Relaxed structures: Ba2SmCu3O6

Films of Ba2SmCu3O6 with (101) faces were cut to different thicknesses. Each has the bulk's composition, and bare surfaces. The in-plane lattice was held at the bulk's, and all atoms relaxed.

Ba2SmCu3O6 (P4/mmm), spin-polarized, relaxed in PBEsol (our DFT code):
{"group": "P4/mmm", "cell": {"a": 3.838, "c": 11.858}, "sites": [["Ba", "2g", 0, 0, 0.3055], ["Cu", "1d", 0.5, 0.5, 0.5], ["Cu", "2h", 0.5, 0.5, 0.1361], ["O", "2h", 0.5, 0.5, 0.3495], ["O", "4i", 0, 0.5, 0.1253], ["Sm", "1a", 0, 0, 0]]}

Ba2SmCu3O6 (P4/mmm), spin-polarized, relaxed in r2SCAN (VASP):
{"group": "P4/mmm", "cell": {"a": 3.867, "c": 11.956}, "sites": [["Ba", "2g", 0, 0, 0.3065], ["Cu", "1d", 0.5, 0.5, 0.5], ["Cu", "2h", 0.5, 0.5, 0.1379], ["O", "2h", 0.5, 0.5, 0.3493], ["O", "4i", 0, 0.5, 0.1249], ["Sm", "1a", 0, 0, 0]]}

The (101) surface of Ba2SmCu3O6 (P4/mmm), 3.7 Å film, spin-polarized, relaxed in PBEsol (our DFT code):
12
Lattice="12.4635 0 0 0 3.8379 0 0 0 15.7364" pbc="T T F"
O 0.814 0 6.716
Ba 7.94 0 6.676
Cu 0.833 1.919 6.786
O 6.556 1.919 7.002
O 10.076 1.919 7.11
Sm 11.282 0 7.868
Cu 5.05 1.919 7.868
O 0.023 1.919 8.626
O 3.544 1.919 8.734
O 9.286 0 9.02
Cu 9.266 1.919 8.95
Ba 2.16 0 9.06
